Orthorhombic SrNi5As3 from first principles

The starting structure is Materials Project mp-17396.

Method
VASP relaxed the atoms and the lattice in PBE, with PBE PAW potentials (Ni_pv, As, Sr_sv), a 520 eV cutoff, Gaussian smearing of 0.1 eV and 8×8×2 k-points along the computed cell's own vectors. The spins are collinear and spin–orbit coupling is left out, so no moment has an orbital part. An atom's moment is the part within a sphere round it, so the atoms' moments needn't add up to the cell's.

Computing times, on virtual CPUs of a shared server
Method | k-points | Work | Runs | Total CPU time
PBE (VASP) | 8×8×2 | 1 cell of 18 atoms, relaxed | 4 | 8.5 h
A total includes any relaxation, mostly from another method's geometry, and further runs for band edges, spin states, other properties or references, whose cells and meshes can differ.

The PBE formation energy is against the pure elements, each relaxed by the same method, and has no fitted corrections. In a test on known compounds, such values lay typically 0.05 eV per atom from measured enthalpies, and over 0.18 in one case of ten. It doesn't show whether the crystal is stable against other compounds.

Structure
The crystal is orthorhombic (Cmcm). Its 18-atom cell in JSON:
{"lattice_angstrom": [[1.8834, -6.1184, 0.0], [1.8834, 6.1184, 0.0], [0.0, 0.0, 11.9159]], "species": ["Ni", "Ni", "Ni", "Ni", "Ni", "Ni", "Ni", "Ni", "Ni", "Ni", "As", "As", "As", "As", "As", "As", "Sr", "Sr"], "fractional": [[0.1931, 0.8069, 0.9331], [0.8069, 0.1931, 0.4331], [0.0, 0.0, 0.0], [0.0, 0.0, 0.5], [0.5476, 0.4524, 0.6448], [0.4524, 0.5476, 0.3552], [0.4524, 0.5476, 0.1448], [0.1931, 0.8069, 0.5669], [0.8069, 0.1931, 0.0669], [0.5476, 0.4524, 0.8552], [0.6211, 0.3789, 0.4595], [0.1121, 0.8879, 0.75], [0.6211, 0.3789, 0.0405], [0.3789, 0.6211, 0.9595], [0.8879, 0.1121, 0.25], [0.3789, 0.6211, 0.5405], [0.1654, 0.8346, 0.25], [0.8346, 0.1654, 0.75]]}

Spin moments in μB, in the same order of atoms:
PBE: 0.00 0.00 0.00 0.00 0.00 0.00 0.00 0.00 0.00 0.00 0.00 0.00 0.00 0.00 0.00 0.00 0.00 0.00

Results
Property | Method and value
Net spin moment of the 18-atom cell | PBE gives 0.00 μB
Formation energy | PBE gives −0.516 eV/atom
Volume | PBE gives 15.26 Å³ per atom

In PBE the state given has no atom with a moment of 0.1 μB or more, and no gap or one of under 0.1 eV. Its spins started with sizes of 1.5 μB on Ni. The crystal was first relaxed from a start with parallel spins, and two other patterns of signs were then tried at that geometry. Both ended with much the same moments as the first. An order that wasn't tried may lie lower. The relaxation kept the symmetry of the atoms and their starting spins. Any distortions of under 0.02 Å were then averaged out.